Relaxed structures: TiVSn2S8

In TiVSn2S8, every Sn atom was replaced by Nb, Hf or Pb. Each began in the structure of TiVSn2S8, and the atoms and the lattice relaxed within its symmetry.

TiVSn2S8 (P-3m1), spin-polarized, unstable to distortion according to a learned potential, relaxed in r2SCAN+D3(BJ) (our DFT code):
{"group": "P-3m1", "cell": {"a": 3.517, "c": 23.216}, "sites": [["S", "2d", "1/3", "2/3", 0.0567], ["S", "2d", "1/3", "2/3", 0.3129], ["S", "2d", "1/3", "2/3", 0.5585], ["S", "2d", "1/3", "2/3", 0.8172], ["Sn", "2c", 0, 0, 0.2478], ["Ti", "1b", 0, 0, 0.5], ["V", "1a", 0, 0, 0]]}

TiVSn2S8 (P-3m1), spin-polarized, unstable to distortion according to a learned potential, relaxed in LDA (CP2K):
{"group": "P-3m1", "cell": {"a": 3.471, "c": 21.929}, "sites": [["S", "2d", "1/3", "2/3", 0.0592], ["S", "2d", "1/3", "2/3", 0.3157], ["S", "2d", "1/3", "2/3", 0.5616], ["S", "2d", "1/3", "2/3", 0.8223], ["Sn", "2c", 0, 0, 0.2468], ["Ti", "1b", 0, 0, 0.5], ["V", "1a", 0, 0, 0]]}

TiVNb2S8 (P-3m1), spin-polarized, relaxed in rVV10 (our DFT code):
{"group": "P-3m1", "cell": {"a": 3.394, "c": 23.255}, "sites": [["Nb", "2c", 0, 0, 0.2485], ["S", "2d", "1/3", "2/3", 0.06], ["S", "2d", "1/3", "2/3", 0.3154], ["S", "2d", "1/3", "2/3", 0.5621], ["S", "2d", "1/3", "2/3", 0.8183], ["Ti", "1b", 0, 0, 0.5], ["V", "1a", 0, 0, 0]]}

TiVHf2S8 (P-3m1), spin-polarized, relaxed in rVV10 (our DFT code):
{"group": "P-3m1", "cell": {"a": 3.539, "c": 23.011}, "sites": [["Hf", "2c", 0, 0, 0.2482], ["S", "2d", "1/3", "2/3", 0.0581], ["S", "2d", "1/3", "2/3", 0.314], ["S", "2d", "1/3", "2/3", 0.5601], ["S", "2d", "1/3", "2/3", 0.8175], ["Ti", "1b", 0, 0, 0.5], ["V", "1a", 0, 0, 0]]}

TiVPb2S8 (P-3m1), spin-polarized, unstable to distortion according to a learned potential, relaxed in rVV10 (our DFT code):
{"group": "P-3m1", "cell": {"a": 3.665, "c": 22.705}, "sites": [["Pb", "2c", 0, 0, 0.2457], ["S", "2d", "1/3", "2/3", 0.0558], ["S", "2d", "1/3", "2/3", 0.3183], ["S", "2d", "1/3", "2/3", 0.5585], ["S", "2d", "1/3", "2/3", 0.827], ["Ti", "1b", 0, 0, 0.5], ["V", "1a", 0, 0, 0]]}

TiVPb2S8 (P-3m1), held on the lattice of TiVSn2S8, spin-polarized, relaxed in r2SCAN+D3(BJ) (our DFT code):
{"group": "P-3m1", "cell": {"a": 3.517, "c": 23.215}, "sites": [["Pb", "2c", 0, 0, 0.2468], ["S", "2d", "1/3", "2/3", 0.0565], ["S", "2d", "1/3", "2/3", 0.3172], ["S", "2d", "1/3", "2/3", 0.5585], ["S", "2d", "1/3", "2/3", 0.8236], ["Ti", "1b", 0, 0, 0.5], ["V", "1a", 0, 0, 0]]}

TiVPb2S8 (P-3m1), held on the lattice of TiVSn2S8, spin-polarized, relaxed in rVV10 (our DFT code):
{"group": "P-3m1", "cell": {"a": 3.579, "c": 23.04}, "sites": [["Pb", "2c", 0, 0, 0.2467], ["S", "2d", "1/3", "2/3", 0.057], ["S", "2d", "1/3", "2/3", 0.3196], ["S", "2d", "1/3", "2/3", 0.5592], ["S", "2d", "1/3", "2/3", 0.8262], ["Ti", "1b", 0, 0, 0.5], ["V", "1a", 0, 0, 0]]}
